Relaxed structures: Cs2PdH2

In Cs2PdH2, one Pd atom in 6 was replaced by Pt or Au. All runs used one cell of 30 atoms, in which the atoms and the lattice relaxed.

Cs2PdH2 (Pnnm), relaxed in PBEsol:
{"group": "Pnnm", "cell": {"a": 6.825, "b": 8.336, "c": 5.422}, "sites": [["Cs", "4g", 0.102, 0.241, 0.5], ["H", "4g", 0.2223, 0.0848, 0], ["Pd", "2a", 0, 0, 0]]}

Pt substituting for Pd in Cs2PdH2 (Pnnm), 1 in 6, relaxed in PBEsol:
{"group": "P-1", "cell": {"a": 8.326, "b": 8.704, "c": 12.809, "alpha": 96.48, "beta": 90.05, "gamma": 90.16}, "sites": [["Cs", "2i", 0.2391, 0.9003, 0.1996], ["Cs", "2i", 0.2393, 0.2337, 0.8668], ["Cs", "2i", 0.2406, 0.5683, 0.5351], ["Cs", "2i", 0.2578, 0.7384, 0.8694], ["Cs", "2i", 0.2592, 0.0679, 0.5339], ["Cs", "2i", 0.2616, 0.4014, 0.2006], ["H", "2i", 0.0825, 0.4841, 0.7425], ["H", "2i", 0.084, 0.814, 0.4078], ["H", "2i", 0.0867, 0.1468, 0.0732], ["H", "2i", 0.4138, 0.3151, 0.4076], ["H", "2i", 0.4157, 0.9814, 0.7407], ["H", "2i", 0.4158, 0.649, 0.074], ["Pd", "1e", 0.5, 0.5, 0], ["Pd", "2i", 0.0008, 0.665, 0.3327], ["Pd", "2i", 0.4991, 0.1668, 0.3334], ["Pt", "1a", 0, 0, 0]]}

Pt substituting for Pd in Cs2PdH2 (Pnnm), 1 in 6, relaxed in r2SCAN:
{"group": "P-1", "cell": {"a": 8.499, "b": 8.87, "c": 13.048, "alpha": 96.39, "beta": 90.11, "gamma": 90.15}, "sites": [["Cs", "2i", 0.2406, 0.2322, 0.866], ["Cs", "2i", 0.2408, 0.899, 0.1989], ["Cs", "2i", 0.2421, 0.5669, 0.5342], ["Cs", "2i", 0.2564, 0.7367, 0.8685], ["Cs", "2i", 0.2577, 0.0667, 0.5333], ["Cs", "2i", 0.2598, 0.3996, 0.1996], ["H", "2i", 0.0814, 0.4816, 0.7407], ["H", "2i", 0.0833, 0.8117, 0.4063], ["H", "2i", 0.0852, 0.1438, 0.0715], ["H", "2i", 0.4146, 0.3123, 0.4061], ["H", "2i", 0.4163, 0.9785, 0.7394], ["H", "2i", 0.4167, 0.6459, 0.0729], ["Pd", "1e", 0.5, 0.5, 0], ["Pd", "2i", 0.001, 0.6651, 0.3328], ["Pd", "2i", 0.4992, 0.1668, 0.3333], ["Pt", "1a", 0, 0, 0]]}

Au substituting for Pd in Cs2PdH2 (Pnnm), 1 in 6, spin-polarized, relaxed in PBEsol:
{"group": "P-1", "cell": {"a": 8.469, "b": 8.738, "c": 12.835, "alpha": 84.43, "beta": 89.93, "gamma": 88.79}, "sites": [["Au", "1a", 0, 0, 0], ["Cs", "2i", 0.2327, 0.7706, 0.8572], ["Cs", "2i", 0.2422, 0.4345, 0.5318], ["Cs", "2i", 0.2525, 0.6084, 0.1974], ["Cs", "2i", 0.2559, 0.9342, 0.5309], ["Cs", "2i", 0.264, 0.1166, 0.2105], ["Cs", "2i", 0.2766, 0.2834, 0.8659], ["H", "2i", 0.0699, 0.8744, 0.0931], ["H", "2i", 0.0736, 0.5129, 0.7403], ["H", "2i", 0.0762, 0.1849, 0.4104], ["H", "2i", 0.4047, 0.022, 0.7352], ["H", "2i", 0.4138, 0.6872, 0.4026], ["H", "2i", 0.4425, 0.3615, 0.0904], ["Pd", "1e", 0.5, 0.5, 0], ["Pd", "2i", 0.0018, 0.3359, 0.3347], ["Pd", "2i", 0.4962, 0.1675, 0.6665]]}
